Relaxed structures: Nb2V3Al

One point defect at a time was put into Nb2V3Al: Nb-on-Al antisite; Nb vacancy; Al-on-Nb antisite. The perfect cell has 24 atoms. Its lattice was held, and the atoms relaxed.

Nb2V3Al (R-3m), relaxed in vdW-DF2 (VASP):
{"group": "R-3m", "cell": {"a": 5.0, "c": 13.348}, "sites": [["Al", "3a", 0, 0, 0], ["Nb", "6c", 0, 0, 0.3743], ["V", "9d", 0, 0.5, 0.5]]}

A neutral Nb-on-Al antisite in Nb2V3Al (R-3m), 24-atom cell, relaxed in r2SCAN (our DFT code):
{"group": "R-3m", "cell": {"a": 9.813, "c": 13.133}, "sites": [["Al", "9e", 0, 0.5, 0], ["Nb", "3a", 0, 0, 0], ["Nb", "6c", 0, 0, 0.3738], ["Nb", "18h", 0.0034, 0.5017, 0.3756], ["V", "18g", 0, 0.2478, 0.5], ["V", "18h", 0.0846, 0.1692, 0.1665]]}

A neutral Nb-on-Al antisite in Nb2V3Al (R-3m), 24-atom cell, relaxed in PBEsol (our DFT code):
{"group": "R-3m", "cell": {"a": 9.734, "c": 13.048}, "sites": [["Al", "9e", 0, 0.5, 0], ["Nb", "3a", 0, 0, 0], ["Nb", "6c", 0, 0, 0.3741], ["Nb", "18h", 0.003, 0.5015, 0.3757], ["V", "18g", 0, 0.2478, 0.5], ["V", "18h", 0.0845, 0.169, 0.1668]]}

A neutral Nb-on-Al antisite in Nb2V3Al (R-3m), 24-atom cell, relaxed in vdW-DF2 (VASP):
{"group": "R-3m", "cell": {"a": 10.001, "c": 13.348}, "sites": [["Al", "9e", 0, 0.5, 0], ["Nb", "3a", 0, 0, 0], ["Nb", "6c", 0, 0, 0.3741], ["Nb", "18h", 0.0036, 0.5018, 0.3753], ["V", "18g", 0, 0.2481, 0.5], ["V", "18h", 0.0845, 0.1691, 0.1675]]}

A neutral Nb vacancy in Nb2V3Al (R-3m), 24-atom cell, relaxed in r2SCAN (our DFT code):
{"group": "R3m", "cell": {"a": 9.813, "c": 13.133}, "sites": [["Al", "3a", 0, 0, 0.9987], ["Al", "9b", 0.1683, 0.3367, 0.3333], ["Nb", "3a", 0, 0, 0.6327], ["Nb", "9b", 0.1667, 0.3334, 0.9564], ["Nb", "9b", 0.1668, 0.3337, 0.7081], ["V", "9b", 0.0853, 0.1707, 0.1636], ["V", "9b", 0.17, 0.085, 0.8343], ["V", "18c", 0.0762, 0.4092, 0.1678]]}

A neutral Nb vacancy in Nb2V3Al (R-3m), 24-atom cell, relaxed in PBEsol (our DFT code):
{"group": "R3m", "cell": {"a": 9.734, "c": 13.048}, "sites": [["Al", "3a", 0, 0, 0.9983], ["Al", "9b", 0.1668, 0.3337, 0.3336], ["Nb", "3a", 0, 0, 0.6317], ["Nb", "9b", 0.0011, 0.5005, 0.623], ["Nb", "9b", 0.1668, 0.3336, 0.7079], ["V", "9b", 0.0851, 0.1702, 0.1635], ["V", "9b", 0.1699, 0.085, 0.8339], ["V", "18c", 0.0777, 0.4105, 0.1682]]}

A neutral Nb vacancy in Nb2V3Al (R-3m), 24-atom cell, relaxed in vdW-DF2 (VASP):
{"group": "R3m", "cell": {"a": 10.001, "c": 13.348}, "sites": [["Al", "3a", 0, 0, 0.9987], ["Al", "9b", 0.1674, 0.3348, 0.3334], ["Nb", "3a", 0, 0, 0.6316], ["Nb", "9b", 0.0016, 0.5008, 0.6234], ["Nb", "9b", 0.1669, 0.3339, 0.7077], ["V", "9b", 0.0848, 0.1696, 0.1642], ["V", "9b", 0.1695, 0.0847, 0.834], ["V", "18c", 0.078, 0.411, 0.1678]]}

A neutral Al-on-Nb antisite in Nb2V3Al (R-3m), 24-atom cell, relaxed in r2SCAN (our DFT code):
{"group": "R3m", "cell": {"a": 9.813, "c": 13.133}, "sites": [["Al", "3a", 0, 0, 0.0002], ["Al", "3a", 0, 0, 0.381], ["Al", "9b", 0.1697, 0.3394, 0.3327], ["Nb", "3a", 0, 0, 0.6218], ["Nb", "9b", 0.0003, 0.5001, 0.6251], ["Nb", "9b", 0.0006, 0.5003, 0.3748], ["V", "9b", 0.0847, 0.1693, 0.1671], ["V", "9b", 0.1677, 0.0838, 0.8339], ["V", "18c", 0.0772, 0.4101, 0.1661]]}

A neutral Al-on-Nb antisite in Nb2V3Al (R-3m), 24-atom cell, relaxed in PBEsol (our DFT code):
{"group": "R3m", "cell": {"a": 9.734, "c": 13.048}, "sites": [["Al", "3a", 0, 0, 0], ["Al", "3a", 0, 0, 0.3804], ["Al", "9b", 0.1693, 0.3385, 0.3327], ["Nb", "3a", 0, 0, 0.6228], ["Nb", "9b", 0.0004, 0.5002, 0.3751], ["Nb", "9b", 0.0008, 0.5004, 0.6249], ["V", "9b", 0.0848, 0.1696, 0.1666], ["V", "9b", 0.1678, 0.0839, 0.8338], ["V", "18c", 0.0784, 0.4114, 0.1662]]}

A neutral Al-on-Nb antisite in Nb2V3Al (R-3m), 24-atom cell, relaxed in vdW-DF2 (VASP):
{"group": "R3m", "cell": {"a": 10.001, "c": 13.348}, "sites": [["Al", "3a", 0, 0, 0.0003], ["Al", "3a", 0, 0, 0.3807], ["Al", "9b", 0.1699, 0.3397, 0.3325], ["Nb", "3a", 0, 0, 0.6225], ["Nb", "9b", 0.0004, 0.5002, 0.3748], ["Nb", "9b", 0.1667, 0.3334, 0.9588], ["V", "9b", 0.0845, 0.169, 0.1672], ["V", "9b", 0.1677, 0.0838, 0.834], ["V", "18c", 0.079, 0.4119, 0.1657]]}
